Relaxed structures: CuCrTe2

In CuCrTe2, every Cu atom was replaced by Li, Ag or Au. Each began in the structure of CuCrTe2, and the atoms and the lattice relaxed within its symmetry.

CuCrTe2 (P-3m1), spin-polarized, relaxed in vdW-DF-cx (VASP):
{"group": "P-3m1", "cell": {"a": 4.09, "c": 5.745}, "sites": [["Cr", "1a", 0, 0, 0], ["Cu", "1b", 0, 0, 0.5], ["Te", "2d", "1/3", "2/3", 0.7542]]}

LiCrTe2 (P-3m1), spin-polarized, relaxed in vdW-DF-cx (VASP):
{"group": "P-3m1", "cell": {"a": 3.999, "c": 6.489}, "sites": [["Cr", "1a", 0, 0, 0], ["Li", "1b", 0, 0, 0.5], ["Te", "2d", "1/3", "2/3", 0.7738]]}

AgCrTe2 (P-3m1), spin-polarized, relaxed in vdW-DF-cx (VASP):
{"group": "P-3m1", "cell": {"a": 4.155, "c": 6.176}, "sites": [["Ag", "1b", 0, 0, 0.5], ["Cr", "1a", 0, 0, 0], ["Te", "2d", "1/3", "2/3", 0.7764]]}

AuCrTe2 (P-3m1), spin-polarized, unstable to distortion according to a learned potential, relaxed in PBEsol (Quantum ESPRESSO):
{"group": "P-3m1", "cell": {"a": 4.271, "c": 5.748}, "sites": [["Au", "1b", 0, 0, 0.5], ["Cr", "1a", 0, 0, 0], ["Te", "2d", "1/3", "2/3", 0.7794]]}

AuCrTe2 (P-3m1), spin-polarized, unstable to distortion according to a learned potential, relaxed in vdW-DF-cx (VASP):
{"group": "P-3m1", "cell": {"a": 4.268, "c": 5.797}, "sites": [["Au", "1b", 0, 0, 0.5], ["Cr", "1a", 0, 0, 0], ["Te", "2d", "1/3", "2/3", 0.7788]]}
